Relaxed structures: YCo2Ge2

In YCo2Ge2, a fraction x of the Y atoms was replaced by Lu. Every composition used one cell of 10 atoms with 2 of these sites, and the atoms and the lattice relaxed.

YCo2Ge2 (Fmmm), relaxed in r2SCAN (our DFT code):
{"group": "Fmmm", "cell": {"a": 5.55, "b": 5.551, "c": 10.076}, "sites": [["Co", "8f", 0.25, 0.25, 0.25], ["Ge", "8i", 0, 0, 0.3715], ["Y", "4a", 0, 0, 0]]}

YCo2Ge2 (Fmmm), relaxed in PBEsol (our DFT code):
{"group": "Fmmm", "cell": {"a": 5.518, "b": 5.52, "c": 10.012}, "sites": [["Co", "8f", 0.25, 0.25, 0.25], ["Ge", "8i", 0, 0, 0.3723], ["Y", "4a", 0, 0, 0]]}

YCo2Ge2 (Fmmm), relaxed in LDA (VASP):
{"group": "Fmmm", "cell": {"a": 5.481, "b": 5.484, "c": 9.956}, "sites": [["Co", "8f", 0.25, 0.25, 0.25], ["Ge", "8i", 0, 0, 0.3718], ["Y", "4a", 0, 0, 0]]}

YCo2Ge2 (started in Fmmm), relaxed in HSE06 (our DFT code):
{"group": "I4/mmm", "cell": {"a": 3.928, "c": 9.97}, "sites": [["Co", "4d", 0, 0.5, 0.25], ["Ge", "4e", 0, 0, 0.3703], ["Y", "2a", 0, 0, 0]]}

YCo2Ge2 (started in Fmmm), relaxed in HISS (our DFT code):
{"group": "I4/mmm", "cell": {"a": 3.934, "c": 9.823}, "sites": [["Co", "4d", 0, 0.5, 0.25], ["Ge", "4e", 0, 0, 0.3693], ["Y", "2a", 0, 0, 0]]}

YLuCo4Ge4 (Cmmm), relaxed in PBEsol (our DFT code):
{"group": "Cmmm", "cell": {"a": 5.491, "b": 9.973, "c": 5.49}, "sites": [["Co", "8m", 0.25, 0.25, 0.2487], ["Ge", "4i", 0, 0.3739, 0], ["Ge", "4j", 0, 0.1271, 0.5], ["Lu", "2a", 0, 0, 0], ["Y", "2c", 0, 0.5, 0.5]]}

YLuCo4Ge4 (Cmmm), relaxed in LDA (VASP):
{"group": "Cmmm", "cell": {"a": 5.454, "b": 9.919, "c": 5.452}, "sites": [["Co", "8m", 0.25, 0.25, 0.2488], ["Ge", "4i", 0, 0.3734, 0], ["Ge", "4j", 0, 0.1276, 0.5], ["Lu", "2a", 0, 0, 0], ["Y", "2c", 0, 0.5, 0.5]]}

YLuCo4Ge4 (Cmmm), relaxed in HSE06 (our DFT code):
{"group": "Cmmm", "cell": {"a": 5.533, "b": 9.932, "c": 5.533}, "sites": [["Co", "8m", 0.25, 0.25, 0.249], ["Ge", "4i", 0, 0.3716, 0], ["Ge", "4j", 0, 0.1292, 0.5], ["Lu", "2a", 0, 0, 0], ["Y", "2c", 0, 0.5, 0.5]]}

YLuCo4Ge4 (Cmmm), relaxed in HISS (our DFT code):
{"group": "Cmmm", "cell": {"a": 5.538, "b": 9.786, "c": 5.538}, "sites": [["Co", "8m", 0.25, 0.25, 0.2491], ["Ge", "4i", 0, 0.3706, 0], ["Ge", "4j", 0, 0.1301, 0.5], ["Lu", "2a", 0, 0, 0], ["Y", "2c", 0, 0.5, 0.5]]}

LuCo2Ge2 (Fmmm), relaxed in r2SCAN (our DFT code):
{"group": "Fmmm", "cell": {"a": 5.484, "b": 5.485, "c": 9.985}, "sites": [["Co", "8f", 0.25, 0.25, 0.25], ["Ge", "8i", 0, 0, 0.374], ["Lu", "4a", 0, 0, 0]]}

LuCo2Ge2 (Fmmm), relaxed in PBEsol (our DFT code):
{"group": "Fmmm", "cell": {"a": 5.459, "b": 5.461, "c": 9.939}, "sites": [["Co", "8f", 0.25, 0.25, 0.25], ["Ge", "8i", 0, 0, 0.3745], ["Lu", "4a", 0, 0, 0]]}

LuCo2Ge2 (started in Fmmm), relaxed in HSE06 (our DFT code):
{"group": "I4/mmm", "cell": {"a": 3.895, "c": 9.897}, "sites": [["Co", "4d", 0, 0.5, 0.25], ["Ge", "4e", 0, 0, 0.3721], ["Lu", "2a", 0, 0, 0]]}

LuCo2Ge2 (started in Fmmm), relaxed in HISS (our DFT code):
{"group": "I4/mmm", "cell": {"a": 3.897, "c": 9.752}, "sites": [["Co", "4d", 0, 0.5, 0.25], ["Ge", "4e", 0, 0, 0.3711], ["Lu", "2a", 0, 0, 0]]}
